Orthorhombic W2Ru2Cu3Ni from first principles

W2Ru2Cu3Ni was derived from WRuNi2 (P4/mmm) by replacing 75% of the Ni by Cu in an ordered pattern.

r2SCAN: meta-GGA DFT (our DFT code), gave the structure
HSE06: hybrid DFT (our DFT code), relaxed for itself
RPA@r2SCAN: random-phase approximation (VASP), at the r2SCAN geometry

Computing times, on virtual CPUs of a shared AMD EPYC server
Method | k-points | One run
r2SCAN (our DFT code) | 10×10×10 | 2.4 min on 1 CPU
r2SCAN (our DFT code, second run) | 10×10×10 | 81 s on 1 CPU
HSE06 (our DFT code) | 8×8×8 | 63 s on 8 CPUs
RPA@r2SCAN (VASP) | n/a | not given
One run is the wall time to compute the 8-atom cell from scratch, at fixed geometry with those k-points, plus any analysis of its bands, orbitals and charges, which differs between methods. The RPA's time for a cell covers about twenty starts of its program, on the primitive cell and several k-meshes, which count as one run.

The properties listed below are for a state with no moment on Ni. The RPA's numerical error is about 5 meV per atom in a crystal with a clear gap and 15 in one without, or at times three times that, so it doesn't resolve smaller differences. Its formation energies count from magnetic elements whose own energies can be 0.1 to 0.2 eV per atom off. HSE06 tends to make a metal's bands too wide and its moments too large, so a GGA is often nearer to measurement. The density of states is a broadened average over interpolated bands, and can be 20% or more from the value at the Fermi level itself.

The crystal is orthorhombic (Fmmm). Its primitive cell in POSCAR format:
W2Ru2Cu3Ni
1.0
-3.562 3.669 0
-3.562 -3.669 0
3.562 0 3.98
Cu Ni Ru W
3 1 2 2
Direct
0.5 0 0.5
0 0.5 0.5
0.5 0.5 0.5
0 0 0.5
0 0.5 0
0.5 0 0
0 0 0
0.5 0.5 0

At 0 K, PBEsol in our DFT code finds no imaginary vibration at the zone centre. In r2SCAN it is unstable against its elements. In RPA@r2SCAN (VASP), at the r2SCAN geometry, this crystal's energy of mixing from WRuNi2 and WRuCu2 in the P4/mmm structure is 1.3 meV/atom. Between two structures, the frozen 4f shell of W can add up to 5 meV per atom for each 1% by which their volumes differ.

Formation energy (eV/atom): r2SCAN gives 0.225, HSE06 gives 0.278, RPA@r2SCAN gives 0.233
Volume per atom (Å³): r2SCAN gives 13.00, HSE06 gives 13.01
Bulk modulus (GPa): r2SCAN gives 252, HSE06 gives 246
Density of states within 0.4 eV of E_F (states/eV per atom): r2SCAN gives 0.70, HSE06 gives 0.48
Shear modulus (GPa): r2SCAN gives 69, HSE06 gives 62
Debye temperature from elasticity (K): r2SCAN gives 328, HSE06 gives 312

It has no band gap in r2SCAN. It has none in HSE06 either.